Relaxed structures: Ti5Ta2Pd

One point defect at a time was put into Ti5Ta2Pd: Ti vacancy (site 1 of 3); Ta vacancy; O interstitial. The perfect cell has 32 atoms. Its lattice was held, and the atoms relaxed.

Ti5Ta2Pd (Fmm2), relaxed in r2SCAN:
{"group": "Fmm2", "cell": {"a": 6.446, "b": 9.062, "c": 9.198}, "sites": [["Pd", "4a", 0, 0, 0.4737], ["Ta", "8c", 0, 0.2382, 0.2139], ["Ti", "4a", 0, 0, 0.0009], ["Ti", "8b", 0.25, 0.25, 0.4699], ["Ti", "8d", 0.2401, 0, 0.7292]]}

Ti5Ta2Pd (Fmm2), relaxed in PBEsol:
{"group": "Fmm2", "cell": {"a": 6.396, "b": 8.981, "c": 9.083}, "sites": [["Pd", "4a", 0, 0, 0.526], ["Ta", "8c", 0, 0.2399, 0.7848], ["Ti", "4a", 0, 0, 0.0017], ["Ti", "8b", 0.25, 0.25, 0.0299], ["Ti", "8d", 0.2413, 0, 0.2711]]}

Ti5Ta2Pd (Fmm2), relaxed in r2SCAN+D3(BJ):
{"group": "Fmm2", "cell": {"a": 6.405, "b": 9.005, "c": 9.129}, "sites": [["Pd", "4a", 0, 0, 0.526], ["Ta", "8c", 0, 0.2391, 0.7855], ["Ti", "4a", 0, 0, 0.0002], ["Ti", "8b", 0.25, 0.25, 0.0303], ["Ti", "8d", 0.2407, 0, 0.2707]]}

A neutral Ti vacancy (site 1 of 3) in Ti5Ta2Pd (Fmm2), 32-atom cell, relaxed in r2SCAN:
{"group": "Imm2", "cell": {"a": 9.062, "b": 12.892, "c": 9.198}, "sites": [["Pd", "2a", 0, 0, 0.4753], ["Pd", "2b", 0, 0.5, 0.4728], ["Pd", "4d", 0, 0.2492, 0.9734], ["Ta", "4c", 0.2273, 0.5, 0.2083], ["Ta", "4c", 0.2396, 0.5, 0.7347], ["Ta", "8e", 0.2417, 0.2517, 0.7146], ["Ti", "2b", 0, 0.5, 0.9881], ["Ti", "4d", 0, 0.1146, 0.2133], ["Ti", "4d", 0, 0.1151, 0.7342], ["Ti", "4d", 0, 0.2511, 0.4942], ["Ti", "4d", 0, 0.3641, 0.2296], ["Ti", "4d", 0, 0.3743, 0.7299], ["Ti", "8e", 0.2394, 0.1158, 0.972], ["Ti", "8e", 0.2479, 0.1286, 0.4717]]}

A neutral Ti vacancy (site 1 of 3) in Ti5Ta2Pd (Fmm2), 32-atom cell, relaxed in PBEsol:
{"group": "Imm2", "cell": {"a": 8.981, "b": 12.792, "c": 9.083}, "sites": [["Pd", "2a", 0, 0, 0.5249], ["Pd", "2b", 0, 0.5, 0.5268], ["Pd", "4d", 0, 0.2505, 0.0265], ["Ta", "4c", 0.2301, 0.5, 0.7914], ["Ta", "4c", 0.2405, 0.5, 0.2648], ["Ta", "8e", 0.2433, 0.251, 0.2835], ["Ti", "2b", 0, 0.5, 0.0128], ["Ti", "4d", 0, 0.1156, 0.7872], ["Ti", "4d", 0, 0.116, 0.2657], ["Ti", "4d", 0, 0.2506, 0.5093], ["Ti", "4d", 0, 0.3661, 0.7691], ["Ti", "4d", 0, 0.3749, 0.2726], ["Ti", "8e", 0.24, 0.1165, 0.0278], ["Ti", "8e", 0.2471, 0.1284, 0.5283]]}

A neutral Ti vacancy (site 1 of 3) in Ti5Ta2Pd (Fmm2), 32-atom cell, relaxed in r2SCAN+D3(BJ):
{"group": "Imm2", "cell": {"a": 9.005, "b": 12.809, "c": 9.129}, "sites": [["Pd", "2a", 0, 0, 0.5246], ["Pd", "2b", 0, 0.5, 0.527], ["Pd", "4d", 0, 0.2494, 0.0266], ["Ta", "4c", 0.2277, 0.5, 0.7915], ["Ta", "4c", 0.2393, 0.5, 0.2648], ["Ta", "8e", 0.2425, 0.2515, 0.2845], ["Ti", "2b", 0, 0.5, 0.0132], ["Ti", "4d", 0, 0.1145, 0.7873], ["Ti", "4d", 0, 0.1149, 0.2653], ["Ti", "4d", 0, 0.251, 0.5076], ["Ti", "4d", 0, 0.3644, 0.7699], ["Ti", "4d", 0, 0.3741, 0.2713], ["Ti", "8e", 0.2388, 0.1156, 0.0279], ["Ti", "8e", 0.2475, 0.1287, 0.5282]]}

A neutral Ta vacancy in Ti5Ta2Pd (Fmm2), 32-atom cell, relaxed in r2SCAN:
31
Lattice="0 9.0615 0 6.4462 4.5308 4.5988 6.4462 4.5308 -4.5988" pbc="T T T"
Ta 6.588 11.422 -2.659
Ta 6.456 6.73 -2.597
Ti 4.773 9.196 -2.557
Ti 4.732 4.421 -2.469
Ti 7.967 9.041 -2.464
Ti 8.092 13.629 -2.486
Ti 1.675 2.294 -0.347
Ti 1.617 6.829 -0.325
Ti 4.829 6.829 -0.325
Ti 8.006 11.277 -0.254
Ti 11.332 11.277 -0.254
Ti 4.772 11.355 -0.347
Pd 6.443 4.536 -0.235
Pd 3.223 9.069 -0.235
Pd 9.669 9.064 -0.228
Ti 9.669 13.322 -0.208
Ti 8.137 6.773 -0.147
Ti 11.201 15.835 -0.147
Ti 6.449 9.062 -0.021
Ti 3.223 4.625 0.067
Ta 6.305 6.892 1.94
Ta 3.223 2.355 2.014
Ta 3.223 6.747 2.033
Ta 6.436 11.261 2.002
Ta 9.669 11.414 1.972
Ti 8.119 13.726 2.042
Ti 4.925 4.511 2.135
Ti 8.16 8.952 2.13
Ti 4.8 9.099 2.113
Pd 6.45 9.067 4.363
Ti 6.443 4.531 4.577

A neutral Ta vacancy in Ti5Ta2Pd (Fmm2), 32-atom cell, relaxed in PBEsol:
31
Lattice="0 8.981 0 6.3962 4.4905 4.5417 6.3962 4.4905 -4.5417" pbc="T T T"
Ta 6.409 6.678 -2.554
Ta 6.528 11.293 -2.593
Ti 7.919 8.945 -2.452
Ti 4.729 9.123 -2.522
Ti 8.015 13.496 -2.468
Ti 4.696 4.388 -2.445
Ti 1.671 2.283 -0.34
Ti 1.583 6.767 -0.31
Ti 4.813 6.767 -0.31
Ti 4.725 11.264 -0.34
Pd 6.394 4.494 -0.232
Pd 3.198 8.981 -0.219
Pd 9.594 8.993 -0.233
Ti 7.948 11.184 -0.238
Ti 11.241 11.184 -0.238
Ti 9.594 13.224 -0.231
Ti 8.081 6.709 -0.13
Ti 6.4 8.995 -0.066
Ti 11.107 15.69 -0.13
Ti 3.198 4.63 0.032
Ta 6.264 6.802 1.949
Ta 3.198 2.297 2.012
Ta 3.198 6.684 2.007
Ta 6.383 11.168 1.988
Ta 9.594 11.303 1.972
Ti 8.063 13.614 2.02
Ti 4.873 4.454 2.089
Ti 8.096 8.879 2.097
Ti 4.777 9.005 2.073
Pd 6.398 8.985 4.31
Ti 6.392 4.505 4.476

A neutral Ta vacancy in Ti5Ta2Pd (Fmm2), 32-atom cell, relaxed in r2SCAN+D3(BJ):
31
Lattice="0 9.0049 0 6.4045 4.5024 4.5644 6.4045 4.5024 -4.5644" pbc="T T T"
Ta 6.413 6.691 -2.574
Ta 6.543 11.342 -2.631
Ti 4.735 9.146 -2.538
Ti 8.035 13.544 -2.471
Ti 4.695 4.383 -2.45
Ti 7.918 8.981 -2.449
Ti 1.671 2.283 -0.351
Ti 4.733 11.287 -0.351
Ti 1.6 6.788 -0.321
Ti 4.805 6.788 -0.321
Pd 6.401 4.508 -0.232
Pd 3.202 9.011 -0.231
Pd 9.607 9.009 -0.227
Ti 7.955 11.209 -0.249
Ti 11.259 11.209 -0.249
Ti 9.607 13.242 -0.219
Ti 8.092 6.728 -0.135
Ti 11.122 15.733 -0.135
Ti 6.41 9.013 -0.035
Ti 3.202 4.61 0.057
Ta 6.266 6.84 1.934
Ta 3.202 2.329 2.008
Ta 3.202 6.708 2.019
Ta 6.396 11.194 1.99
Ta 9.607 11.333 1.967
Ti 8.074 13.649 2.027
Ti 4.891 4.478 2.115
Ti 8.114 8.885 2.115
Ti 4.774 9.041 2.093
Pd 6.408 9.01 4.332
Ti 6.399 4.511 4.529

A neutral O interstitial in Ti5Ta2Pd (Fmm2), 32-atom cell, relaxed in r2SCAN:
33
Lattice="0 9.0615 0 6.4462 4.5308 4.5988 6.4462 4.5308 -4.5988" pbc="T T T"
Ta 6.446 6.511 -2.815
Ti 4.724 4.517 -2.555
Ta 6.446 11.443 -2.648
Ti 8.169 13.579 -2.555
Ti 4.94 9.021 -2.453
Ti 7.952 9.021 -2.453
O 6.446 7.985 -1.35
Ti 1.669 2.236 -0.277
Pd 6.446 4.558 -0.287
Ti 1.643 6.792 -0.261
Ti 4.927 6.874 -0.305
Ti 7.966 6.874 -0.305
Ti 11.224 11.297 -0.277
Ti 4.834 11.432 -0.305
Ti 8.059 11.432 -0.305
Ti 11.25 15.853 -0.261
Pd 3.274 9.083 -0.242
Pd 9.618 9.083 -0.242
Ti 3.21 4.611 -0.052
Ti 9.683 13.673 -0.052
Ti 6.446 9.358 0.067
Ta 3.24 6.703 1.945
Ta 9.652 15.765 1.945
Ta 3.292 2.318 2.008
Ta 6.446 11.343 2.045
Ta 9.601 11.38 2.008
Ti 4.824 4.54 2.073
Ta 6.446 6.762 2.073
Ti 4.833 9.049 2.139
Ti 8.059 9.049 2.139
Ti 8.068 13.601 2.073
Pd 6.446 9.031 4.383
Ti 6.446 13.55 4.416

A neutral O interstitial in Ti5Ta2Pd (Fmm2), 32-atom cell, relaxed in PBEsol:
33
Lattice="0 8.981 0 6.3962 4.4905 4.5417 6.3962 4.4905 -4.5417" pbc="T T T"
Ta 6.396 6.458 -2.79
Ta 6.396 11.308 -2.597
Ti 4.711 4.469 -2.539
Ti 8.082 13.45 -2.539
Ti 4.901 8.941 -2.429
Ti 7.891 8.941 -2.429
O 6.396 7.92 -1.321
Ti 1.663 2.217 -0.277
Pd 6.396 4.519 -0.282
Ti 4.893 6.821 -0.295
Ti 7.899 6.821 -0.295
Ti 11.129 11.198 -0.277
Ti 4.793 11.324 -0.279
Ti 8 11.324 -0.279
Ti 1.632 6.726 -0.248
Pd 3.249 9.003 -0.233
Pd 9.543 9.003 -0.233
Ti 11.161 15.707 -0.248
Ti 3.191 4.571 -0.117
Ti 9.601 13.552 -0.117
Ti 6.396 9.298 0.073
Ta 3.204 6.665 1.945
Ta 9.589 15.646 1.945
Ti 4.771 4.503 2.028
Ta 3.248 11.255 2.015
Ta 9.544 11.255 2.015
Ti 8.021 13.484 2.028
Ta 6.396 6.684 2.073
Ti 4.794 8.97 2.118
Ti 7.998 8.97 2.118
Ta 6.396 11.267 2.055
Pd 6.396 8.95 4.322
Ti 6.396 13.429 4.287

A neutral O interstitial in Ti5Ta2Pd (Fmm2), 32-atom cell, relaxed in r2SCAN+D3(BJ):
33
Lattice="0 9.0049 0 6.4045 4.5024 4.5644 6.4045 4.5024 -4.5644" pbc="T T T"
Ta 6.405 6.469 -2.799
Ta 6.405 11.363 -2.623
Ti 4.699 4.487 -2.536
Ti 8.11 13.492 -2.536
Ti 4.906 8.965 -2.438
Ti 7.903 8.965 -2.438
O 6.405 7.937 -1.337
Ti 1.661 2.227 -0.274
Pd 6.405 4.53 -0.282
Ti 1.632 6.749 -0.256
Ti 4.895 6.833 -0.302
Ti 7.914 6.833 -0.302
Ti 11.148 11.232 -0.274
Ti 4.8 11.356 -0.299
Ti 8.009 11.356 -0.299
Ti 11.177 15.754 -0.256
Pd 3.252 9.027 -0.238
Pd 9.557 9.027 -0.238
Ti 3.191 4.587 -0.071
Ti 9.618 13.592 -0.071
Ti 6.405 9.309 0.069
Ta 3.217 6.667 1.937
Ta 9.592 15.672 1.937
Ta 3.269 11.298 2.004
Ta 6.405 11.281 2.042
Ta 9.54 11.298 2.004
Ti 4.788 4.511 2.053
Ta 6.405 6.711 2.068
Ti 4.802 8.989 2.122
Ti 8.007 8.989 2.122
Ti 8.021 13.516 2.053
Pd 6.405 8.976 4.349
Ti 6.405 13.466 4.358
